Relaxed structures: BaS

In BaS, a fraction x of the Ba atoms was replaced by Sr. Every composition used one cell of 8 atoms with 4 of these sites, and the atoms and the lattice relaxed.

Ba3SrS4 (Pm-3m), relaxed in PBEsol (Quantum ESPRESSO):
{"group": "Pm-3m", "cell": {"a": 6.264}, "sites": [["Ba", "3c", 0, 0.5, 0.5], ["S", "1b", 0.5, 0.5, 0.5], ["S", "3d", 0, 0, 0.5], ["Sr", "1a", 0, 0, 0]]}

Ba3SrS4 (Pm-3m), relaxed in r2SCAN (GPAW):
{"group": "Pm-3m", "cell": {"a": 6.355}, "sites": [["Ba", "3c", 0, 0.5, 0.5], ["S", "1b", 0.5, 0.5, 0.5], ["S", "3d", 0, 0, 0.5], ["Sr", "1a", 0, 0, 0]]}

BaSr3S4 (Pm-3m), relaxed in PBEsol (Quantum ESPRESSO):
{"group": "Pm-3m", "cell": {"a": 6.079}, "sites": [["Ba", "1b", 0.5, 0.5, 0.5], ["S", "1a", 0, 0, 0], ["S", "3c", 0, 0.5, 0.5], ["Sr", "3d", 0, 0, 0.5]]}

BaSr3S4 (Pm-3m), relaxed in r2SCAN (GPAW):
{"group": "Pm-3m", "cell": {"a": 6.16}, "sites": [["Ba", "1b", 0.5, 0.5, 0.5], ["S", "1a", 0, 0, 0], ["S", "3c", 0, 0.5, 0.5], ["Sr", "3d", 0, 0, 0.5]]}
